Relaxed structures: Fe6In2SnSb

In Fe6In2SnSb, the spins of the Fe atoms were started parallel, alternating in sign from one plane of Fe to the next, or absent. Indices refer to the conventional cell of the ordered crystal (P-6m2). The atoms, the lattice and the sizes of the moments relaxed in each state.

Fe6In2SnSb (P-6m2), spins ferromagnetic, relaxed in r2SCAN (VASP):
{"group": "P-6m2", "cell": {"a": 4.327, "c": 10.522}, "sites": [["Fe", "1a", 0, 0, 0], ["Fe", "1b", 0, 0, 0.5], ["Fe", "2h", "1/3", "2/3", 0.1151], ["Fe", "2h", "1/3", "2/3", 0.387], ["In", "2g", 0, 0, 0.2511], ["Sb", "1e", "2/3", "1/3", 0], ["Sn", "1f", "2/3", "1/3", 0.5]]}

Fe6In2SnSb (P-6m2), spins ferromagnetic, relaxed in PBEsol (VASP):
{"group": "P-6m2", "cell": {"a": 4.234, "c": 10.219}, "sites": [["Fe", "1a", 0, 0, 0], ["Fe", "1b", 0, 0, 0.5], ["Fe", "2h", "1/3", "2/3", 0.1197], ["Fe", "2h", "1/3", "2/3", 0.3822], ["In", "2g", 0, 0, 0.2507], ["Sb", "1e", "2/3", "1/3", 0], ["Sn", "1f", "2/3", "1/3", 0.5]]}

Fe6In2SnSb (started in P-6m2), spins alternating (11-20) planes, relaxed in r2SCAN (VASP):
{"group": "Amm2", "cell": {"a": 10.487, "b": 4.509, "c": 7.286}, "sites": [["Fe", "2a", 0, 0, 0.9767], ["Fe", "2b", 0.5, 0, 0.9707], ["Fe", "4c", 0.1214, 0, 0.673], ["Fe", "4c", 0.3804, 0, 0.6715], ["In", "4c", 0.2512, 0, 0.0242], ["Sb", "2a", 0, 0, 0.3268], ["Sn", "2b", 0.5, 0, 0.322]]}

Fe6In2SnSb (started in P-6m2), spins alternating (11-20) planes, relaxed in PBEsol (VASP):
{"group": "Amm2", "cell": {"a": 10.203, "b": 4.365, "c": 7.175}, "sites": [["Fe", "2a", 0, 0, 0.9828], ["Fe", "2b", 0.5, 0, 0.9783], ["Fe", "4c", 0.1225, 0, 0.671], ["Fe", "4c", 0.3802, 0, 0.6712], ["In", "4c", 0.2507, 0, 0.0164], ["Sb", "2a", 0, 0, 0.3295], ["Sn", "2b", 0.5, 0, 0.3255]]}

Fe6In2SnSb (P-6m2), no spin, relaxed in r2SCAN (VASP):
{"group": "P-6m2", "cell": {"a": 4.205, "c": 9.943}, "sites": [["Fe", "1a", 0, 0, 0], ["Fe", "1b", 0, 0, 0.5], ["Fe", "2h", "1/3", "2/3", 0.1297], ["Fe", "2h", "1/3", "2/3", 0.3722], ["In", "2g", 0, 0, 0.2508], ["Sb", "1e", "2/3", "1/3", 0], ["Sn", "1f", "2/3", "1/3", 0.5]]}

Fe6In2SnSb (P-6m2), no spin, relaxed in PBEsol (VASP):
{"group": "P-6m2", "cell": {"a": 4.187, "c": 9.886}, "sites": [["Fe", "1a", 0, 0, 0], ["Fe", "1b", 0, 0, 0.5], ["Fe", "2h", "1/3", "2/3", 0.1287], ["Fe", "2h", "1/3", "2/3", 0.3734], ["In", "2g", 0, 0, 0.2508], ["Sb", "1e", "2/3", "1/3", 0], ["Sn", "1f", "2/3", "1/3", 0.5]]}
